Relaxed structures from a DFT study of interstitial Cu in Sc2O3 (Ia-3)

They can include metastable forms and reference structures, such as a clean host or a free molecule. Learned potentials proposed many of the starting structures, and made any amorphous part.

A periodic cell (CuO48Sc32, charge +1), relaxed in DD-RSH-CAM:
81
Lattice="0 0 -9.8336 0 9.8336 0 9.8336 0 0" pbc="T T T"
O 3.532 1.285 -8.902
O 6.283 3.61 -8.911
O 1.395 6.204 -8.898
O 8.428 8.531 -8.88
O 6.208 0.952 -8.455
O 8.887 1.4 -8.547
O 0.943 3.528 -8.546
O 3.617 3.972 -8.463
O 8.534 5.865 -8.455
O 5.87 6.308 -8.549
O 3.948 8.438 -8.543
O 1.292 8.895 -8.47
Sc 4.892 2.447 -7.741
Sc 0.088 7.375 -7.74
Cu 7.288 7.441 -7.455
Sc 2.795 0.011 -7.388
Sc 7.737 0.123 -7.368
Sc 7.012 4.814 -7.392
Sc 2.099 4.892 -7.382
Sc 0.016 2.464 -7.023
Sc 4.774 7.352 -7.013
O 1.285 0.933 -6.303
O 8.532 3.958 -6.31
O 3.597 5.835 -6.291
O 6.203 8.866 -6.323
O 3.962 1.372 -6.222
O 5.853 3.508 -6.22
O 0.944 6.294 -6.219
O 8.87 8.438 -6.218
O 8.459 1.304 -5.851
O 1.374 3.616 -5.864
O 6.297 6.203 -5.884
O 3.499 8.531 -5.864
Sc 4.901 0 -4.926
Sc 2.451 2.098 -4.919
Sc 7.369 2.803 -4.91
Sc 4.911 4.898 -4.917
Sc 9.823 4.912 -4.928
Sc 2.437 7.007 -4.9
Sc 0.001 9.825 -4.915
Sc 7.361 7.725 -4.828
O 6.289 1.285 -3.988
O 3.532 3.611 -3.982
O 8.442 6.204 -3.973
O 1.374 8.53 -3.975
O 0.936 1.371 -3.627
O 8.888 3.526 -3.632
O 3.968 6.287 -3.633
O 5.84 8.454 -3.626
O 3.616 0.932 -3.546
O 6.206 3.959 -3.545
O 1.286 5.847 -3.543
O 8.532 8.882 -3.523
Sc 4.906 2.447 -2.818
Sc 0.009 7.367 -2.818
Sc 7.01 0.01 -2.461
Sc 2.804 4.902 -2.467
Sc 7.728 4.886 -2.481
Sc 2.101 9.832 -2.464
Sc 9.831 2.45 -2.114
Sc 4.891 7.37 -2.123
O 8.529 0.939 -1.388
O 1.291 3.964 -1.387
O 6.204 5.848 -1.417
O 3.617 8.887 -1.387
O 5.848 1.371 -1.3
O 3.971 3.53 -1.303
O 8.901 6.275 -1.32
O 0.93 8.448 -1.301
O 3.529 6.205 -0.956
O 6.295 8.527 -0.969
O 1.37 1.286 -0.947
O 8.447 3.617 -0.949
Sc 7.383 6.998 -0.14
Sc 9.826 0.001 -0.015
Sc 7.365 2.105 -0.026
Sc 2.455 2.801 -0.013
Sc 0.003 4.9 -0.007
Sc 4.903 4.909 -0.018
Sc 2.455 7.725 -0.028
Sc 4.915 9.819 -0.002

A periodic cell (CuO48Sc32, charge +2, atomic moments summing to 0.9 μB), relaxed in r2SCAN:
81
Lattice="0 0 -9.8336 0 9.8336 0 9.8336 0 0" pbc="T T T"
O 3.53 1.301 -8.91
O 6.298 3.646 -8.938
O 1.45 6.199 -8.904
O 8.341 8.504 -8.787
O 0.972 3.516 -8.552
O 3.961 8.449 -8.558
O 8.886 1.411 -8.546
O 3.649 4.01 -8.462
O 8.601 5.85 -8.453
O 6.009 6.446 -8.521
O 1.281 8.913 -8.461
O 6.199 0.979 -8.447
Sc 4.893 2.473 -7.738
Sc 0.156 7.35 -7.75
Sc 2.796 0.039 -7.392
Sc 7.07 4.773 -7.423
Sc 2.135 4.897 -7.375
Cu 7.382 7.383 -7.384
Sc 7.694 0.161 -7.345
Sc 0.037 2.463 -7.03
Sc 4.775 7.421 -7.019
O 1.281 0.927 -6.306
O 8.564 3.957 -6.32
O 3.649 5.858 -6.305
O 6.162 8.921 -6.312
O 3.959 1.421 -6.217
O 5.879 3.526 -6.22
O 0.97 6.321 -6.209
O 8.754 8.323 -6.248
O 6.422 6.266 -5.981
O 1.402 3.634 -5.858
O 3.48 8.57 -5.864
O 8.466 1.289 -5.83
Sc 0.019 0.007 -4.899
Sc 4.889 0.036 -4.919
Sc 2.459 2.12 -4.914
Sc 7.388 2.812 -4.901
Sc 0.01 4.921 -4.923
Sc 4.93 4.909 -4.923
Sc 2.466 7.027 -4.896
Sc 7.345 7.746 -4.756
O 6.301 1.306 -3.992
O 3.553 3.652 -4.007
O 8.438 6.209 -3.97
O 1.395 8.547 -3.981
O 0.92 1.375 -3.64
O 8.912 3.53 -3.636
O 4.013 6.314 -3.648
O 5.82 8.485 -3.614
O 3.617 0.97 -3.519
O 6.221 3.994 -3.544
O 1.301 5.858 -3.537
O 8.55 8.907 -3.516
Sc 4.922 2.474 -2.819
Sc 0.028 7.376 -2.82
Sc 2.108 0.011 -2.459
Sc 7.018 0.043 -2.459
Sc 2.823 4.926 -2.474
Sc 7.745 4.892 -2.474
Sc 0.008 2.46 -2.114
Sc 4.901 7.394 -2.116
O 8.543 0.942 -1.389
O 1.313 3.965 -1.413
O 6.213 5.864 -1.42
O 3.629 8.912 -1.397
O 5.853 1.407 -1.298
O 4.011 3.561 -1.294
O 8.944 6.284 -1.322
O 0.918 8.455 -1.286
O 3.535 6.223 -0.952
O 6.326 8.559 -0.966
O 1.377 1.283 -0.926
O 8.463 3.629 -0.942
Sc 7.419 7.023 -0.18
Sc 4.922 0.014 -0.011
Sc 9.832 0.026 -0.01
Sc 7.376 2.122 -0.031
Sc 2.473 2.813 -0.02
Sc 0.038 4.901 -0.014
Sc 4.913 4.93 -0.035
Sc 2.464 7.744 -0.036
